Relaxed structures: Ga2Al3N3P2

Hydrostatic pressure was applied to Ga2Al3N3P2. The atoms and the lattice relaxed at each pressure.

Ga2Al3N3P2 (R3m), relaxed in MS-B86bl (VASP):
{"group": "R3m", "cell": {"a": 3.419, "c": 42.794}, "sites": [["Al", "3a", 0, 0, 0.19], ["Al", "3a", 0, 0, 0.4089], ["Al", "3a", 0, 0, 0.7995], ["Ga", "3a", 0, 0, 0.6034], ["Ga", "3a", 0, 0, 0.9958], ["N", "3a", 0, 0, 0.1453], ["N", "3a", 0, 0, 0.7549], ["N", "3a", 0, 0, 0.9503], ["P", "3a", 0, 0, 0.3537], ["P", "3a", 0, 0, 0.5482]]}

Ga2Al3N3P2 (R3m), at 2.5 GPa, relaxed in r2SCAN (our DFT code):
{"group": "R3m", "cell": {"a": 3.376, "c": 42.394}, "sites": [["Al", "3a", 0, 0, 0.19], ["Al", "3a", 0, 0, 0.409], ["Al", "3a", 0, 0, 0.7995], ["Ga", "3a", 0, 0, 0.603], ["Ga", "3a", 0, 0, 0.9957], ["N", "3a", 0, 0, 0.1454], ["N", "3a", 0, 0, 0.755], ["N", "3a", 0, 0, 0.9501], ["P", "3a", 0, 0, 0.354], ["P", "3a", 0, 0, 0.5483]]}

Ga2Al3N3P2 (R3m), at 2.5 GPa, relaxed in PBEsol (our DFT code):
{"group": "R3m", "cell": {"a": 3.354, "c": 42.635}, "sites": [["Al", "3a", 0, 0, 0.1894], ["Al", "3a", 0, 0, 0.4094], ["Al", "3a", 0, 0, 0.7995], ["Ga", "3a", 0, 0, 0.6031], ["Ga", "3a", 0, 0, 0.9954], ["N", "3a", 0, 0, 0.145], ["N", "3a", 0, 0, 0.755], ["N", "3a", 0, 0, 0.95], ["P", "3a", 0, 0, 0.3544], ["P", "3a", 0, 0, 0.5487]]}

Ga2Al3N3P2 (R3m), at 2.5 GPa, relaxed in r2SCAN+SOC (our DFT code):
{"group": "R3m", "cell": {"a": 3.376, "c": 42.397}, "sites": [["Al", "3a", 0, 0, 0.19], ["Al", "3a", 0, 0, 0.409], ["Al", "3a", 0, 0, 0.7995], ["Ga", "3a", 0, 0, 0.603], ["Ga", "3a", 0, 0, 0.9957], ["N", "3a", 0, 0, 0.1454], ["N", "3a", 0, 0, 0.755], ["N", "3a", 0, 0, 0.9501], ["P", "3a", 0, 0, 0.354], ["P", "3a", 0, 0, 0.5483]]}

Ga2Al3N3P2 (R3m), at 2.5 GPa, relaxed in HSE06 (our DFT code):
{"group": "R3m", "cell": {"a": 3.374, "c": 42.383}, "sites": [["Al", "3a", 0, 0, 0.2005], ["Al", "3a", 0, 0, 0.591], ["Al", "3a", 0, 0, 0.8101], ["Ga", "3a", 0, 0, 0.0042], ["Ga", "3a", 0, 0, 0.3969], ["N", "3a", 0, 0, 0.05], ["N", "3a", 0, 0, 0.2449], ["N", "3a", 0, 0, 0.8547], ["P", "3a", 0, 0, 0.4518], ["P", "3a", 0, 0, 0.6459]]}

Ga2Al3N3P2 (R3m), at 5 GPa, relaxed in r2SCAN (our DFT code):
{"group": "R3m", "cell": {"a": 3.355, "c": 42.207}, "sites": [["Al", "3a", 0, 0, 0.1899], ["Al", "3a", 0, 0, 0.409], ["Al", "3a", 0, 0, 0.7995], ["Ga", "3a", 0, 0, 0.603], ["Ga", "3a", 0, 0, 0.9957], ["N", "3a", 0, 0, 0.1453], ["N", "3a", 0, 0, 0.755], ["N", "3a", 0, 0, 0.95], ["P", "3a", 0, 0, 0.3541], ["P", "3a", 0, 0, 0.5484]]}

Ga2Al3N3P2 (R3m), at 5 GPa, relaxed in PBEsol (our DFT code):
{"group": "R3m", "cell": {"a": 3.329, "c": 42.482}, "sites": [["Al", "3a", 0, 0, 0.1892], ["Al", "3a", 0, 0, 0.4095], ["Al", "3a", 0, 0, 0.7995], ["Ga", "3a", 0, 0, 0.6031], ["Ga", "3a", 0, 0, 0.9953], ["N", "3a", 0, 0, 0.1449], ["N", "3a", 0, 0, 0.755], ["N", "3a", 0, 0, 0.95], ["P", "3a", 0, 0, 0.3546], ["P", "3a", 0, 0, 0.5488]]}

Ga2Al3N3P2 (R3m), at 5 GPa, relaxed in r2SCAN+SOC (our DFT code):
{"group": "R3m", "cell": {"a": 3.355, "c": 42.212}, "sites": [["Al", "3a", 0, 0, 0.1899], ["Al", "3a", 0, 0, 0.409], ["Al", "3a", 0, 0, 0.7995], ["Ga", "3a", 0, 0, 0.603], ["Ga", "3a", 0, 0, 0.9957], ["N", "3a", 0, 0, 0.1453], ["N", "3a", 0, 0, 0.755], ["N", "3a", 0, 0, 0.95], ["P", "3a", 0, 0, 0.3541], ["P", "3a", 0, 0, 0.5484]]}

Ga2Al3N3P2 (R3m), at 5 GPa, relaxed in HSE06 (our DFT code):
{"group": "R3m", "cell": {"a": 3.353, "c": 42.201}, "sites": [["Al", "3a", 0, 0, 0.1898], ["Al", "3a", 0, 0, 0.4091], ["Al", "3a", 0, 0, 0.7995], ["Ga", "3a", 0, 0, 0.6031], ["Ga", "3a", 0, 0, 0.9957], ["N", "3a", 0, 0, 0.1452], ["N", "3a", 0, 0, 0.755], ["N", "3a", 0, 0, 0.95], ["P", "3a", 0, 0, 0.3542], ["P", "3a", 0, 0, 0.5483]]}

Ga2Al3N3P2 (R3m), at 7.5 GPa, relaxed in r2SCAN (our DFT code):
{"group": "R3m", "cell": {"a": 3.334, "c": 42.044}, "sites": [["Al", "3a", 0, 0, 0.1898], ["Al", "3a", 0, 0, 0.4091], ["Al", "3a", 0, 0, 0.7995], ["Ga", "3a", 0, 0, 0.603], ["Ga", "3a", 0, 0, 0.9956], ["N", "3a", 0, 0, 0.1452], ["N", "3a", 0, 0, 0.755], ["N", "3a", 0, 0, 0.95], ["P", "3a", 0, 0, 0.3542], ["P", "3a", 0, 0, 0.5485]]}

Ga2Al3N3P2 (R3m), at 7.5 GPa, relaxed in PBEsol (our DFT code):
{"group": "R3m", "cell": {"a": 3.305, "c": 42.344}, "sites": [["Al", "3a", 0, 0, 0.189], ["Al", "3a", 0, 0, 0.4096], ["Al", "3a", 0, 0, 0.7994], ["Ga", "3a", 0, 0, 0.6031], ["Ga", "3a", 0, 0, 0.9953], ["N", "3a", 0, 0, 0.1448], ["N", "3a", 0, 0, 0.7549], ["N", "3a", 0, 0, 0.95], ["P", "3a", 0, 0, 0.3548], ["P", "3a", 0, 0, 0.549]]}

Ga2Al3N3P2 (R3m), at 7.5 GPa, relaxed in r2SCAN+SOC (our DFT code):
{"group": "R3m", "cell": {"a": 3.333, "c": 42.048}, "sites": [["Al", "3a", 0, 0, 0.1898], ["Al", "3a", 0, 0, 0.4091], ["Al", "3a", 0, 0, 0.7995], ["Ga", "3a", 0, 0, 0.603], ["Ga", "3a", 0, 0, 0.9956], ["N", "3a", 0, 0, 0.1452], ["N", "3a", 0, 0, 0.755], ["N", "3a", 0, 0, 0.95], ["P", "3a", 0, 0, 0.3542], ["P", "3a", 0, 0, 0.5485]]}

Ga2Al3N3P2 (R3m), at 7.5 GPa, relaxed in MS-B86bl (VASP):
{"group": "R3m", "cell": {"a": 3.347, "c": 42.221}, "sites": [["Al", "3a", 0, 0, 0.1897], ["Al", "3a", 0, 0, 0.4091], ["Al", "3a", 0, 0, 0.7995], ["Ga", "3a", 0, 0, 0.6034], ["Ga", "3a", 0, 0, 0.9956], ["N", "3a", 0, 0, 0.145], ["N", "3a", 0, 0, 0.7548], ["N", "3a", 0, 0, 0.9501], ["P", "3a", 0, 0, 0.3542], ["P", "3a", 0, 0, 0.5486]]}

Ga2Al3N3P2 (R3m), at 7.5 GPa, relaxed in HSE06 (our DFT code):
{"group": "R3m", "cell": {"a": 3.332, "c": 42.036}, "sites": [["Al", "3a", 0, 0, 0.2005], ["Al", "3a", 0, 0, 0.5909], ["Al", "3a", 0, 0, 0.8103], ["Ga", "3a", 0, 0, 0.0043], ["Ga", "3a", 0, 0, 0.397], ["N", "3a", 0, 0, 0.0501], ["N", "3a", 0, 0, 0.245], ["N", "3a", 0, 0, 0.8548], ["P", "3a", 0, 0, 0.4516], ["P", "3a", 0, 0, 0.6456]]}
